Ti4PbSiN2 (P2/m)

Ti4PbSiN2 was modelled from Ti2GeN (R-3m) by replacing Ge by Pb, then replacing 50% of the Pb by Si in an ordered pattern.

Method
Structure relaxed by PBEsol in our DFT code. Relaxed separately: the hybrid HSE06 (our DFT code), the machine-learned potential PET-OMAD-S and r2SCAN (our DFT code).

Computing times, on virtual CPUs of a shared AMD EPYC server
Method | k-points | One run
PBEsol (our DFT code) | 7×11×5 | 44 s on 1 CPU
r2SCAN (our DFT code) | 7×11×5 | 41 s on 1 CPU
TM (VASP) | 7×11×5 | not given
HISS (our DFT code) | 6×9×4 | 97 s on 2 CPUs
HSE06 (our DFT code) | 6×9×4 | 93 s on 2 CPUs
PET-OMAD-S | n/a | under 1 s on 1 CPU
PBEsol+DMFT (w2dynamics) | 12×8×6 | not given
One run is the wall time to compute the 8-atom cell from scratch, at fixed geometry with those k-points, plus any analysis of its bands, orbitals and charges, which differs between methods. DMFT's k-points and times are for primitive cells, which can have fewer atoms, and one run covers its bands and all the iterations of its loop.

PBEsol: This metal's shear constants change too much with the k-mesh or smearing to give. HSE06 tends to make a metal's bands too wide and its moments too large, so a GGA is often nearer to measurement. The density of states is a broadened average over interpolated bands, and can be 20% or more from the value at the Fermi level itself.

Properties
Property | PBEsol | HSE06 | PET-OMAD-S | r2SCAN
Formation energy (eV/atom) | −1.111 | −1.029 | −1.160 | −1.069
Volume per atom (Å³) | 13.56 | 13.63 | 13.54 | 13.87
Bulk modulus (GPa) | 153 | 167 | 148 | 157
Density of states at E_F (states/eV per atom) | 0.69 | 0.35 | n/a | 0.54
Highest phonon at Γ (cm⁻¹) | 650 | 642 | 628 | 625

It has no band gap in PBEsol, and the states at the Fermi level are mainly Ti d. It has none in HISS or HSE06 either. Dynamical mean-field theory (PBEsol+DMFT in w2dynamics; U = 4.6 eV and J = 0.57 eV on Ti d; a static U of 6 eV on N p) describes the paramagnet at 600 K. Such results depend on U and J, and some true Mott insulators stay metals. The paramagnet is a Fermi liquid. It has a mass enhancement of 1.2 and no large unscreened d moment.

Stability
At 0 K, PET-OMAD-S finds no imaginary vibration in a supercell of 64 atoms.

Structure
The crystal is monoclinic (P2/m). Its primitive cell in extended XYZ format, in Å:
8
Lattice="0 5.3105 -0.2089 -3.0293 0 0 0 -2.0251 6.8239" pbc="T T T"
N -1.515 -1.013 3.412
N 0 1.643 3.307
Ti -1.515 2.604 4.448
Ti 0 -0.078 4.417
Ti 0 3.364 2.198
Ti -1.515 0.681 2.167
Si 0 0 0
Pb -1.515 2.655 -0.104